Computed properties of Au6Si2O7 (P2/c)

Au6Si2O7 was derived from Ag6Si2O7 (P2/c) by replacing Ag by Au.

The geometry is from r2SCAN (VASP, 520 eV cutoff) under symmetry constraints. Single-point runs followed with AM05 (VASP). Values from PBEsol (Quantum ESPRESSO) follow a separate relaxation.

Computing times, on virtual CPUs of a shared AMD EPYC server
Method | k-points | One run
r2SCAN (VASP) | 4×6×3 | not given
r2SCAN (GPAW) | 4×6×3 | 17 min on 16 CPUs
PBEsol (Quantum ESPRESSO) | 4×6×3 | not given
AM05 (VASP) | 4×6×3 | not given
r2SCAN+D4 (VASP) | 4×6×3 | not given
rMGGAC (VASP) | 4×6×3 | not given
One run is the wall time to compute the 30-atom cell from scratch, at fixed geometry with those k-points, plus any analysis of its bands, orbitals and charges, which differs between methods.

A machine-learned potential finds that this structure, once disturbed, distorts and gains at least 29 meV per atom. The density of states is a broadened average over interpolated bands, and can be 20% or more from the value at the Fermi level itself.

data_Au6Si2O7
_symmetry_space_group_name_H-M 'P2/c'
_symmetry_Int_Tables_number 13
_cell_length_a 8.483
_cell_length_b 5.441
_cell_length_c 10.376
_cell_angle_alpha 90
_cell_angle_beta 117.21
_cell_angle_gamma 90
loop_
_atom_site_label
_atom_site_fract_x
_atom_site_fract_y
_atom_site_fract_z
O1 0.2071 0.1045 0.0281
O2 0 0.2178 0.75
O3 0.349 0.1653 0.8473
O4 0.2149 0.441 0.4268
Si1 0.1937 0.7426 0.3889
Au1 0.3127 0.6696 0.1518
Au2 0.0274 0.2753 0.089
Au3 0.3917 0.2499 0.3132

Method | Formation energy (eV/atom) | Volume per atom (Å³) | Density of states within 0.4 eV of E_F (states/eV per atom)
r2SCAN | −0.961 | 14.20 | 0.18
PBEsol | −0.835 | 13.78 | 0.23
AM05 | n/a | n/a | 0.22

It has no band gap in r2SCAN, and the states at the Fermi level are mainly Au d. The machine-learned potential SevenNet-0 has no result, as it relaxes the crystal to another structure.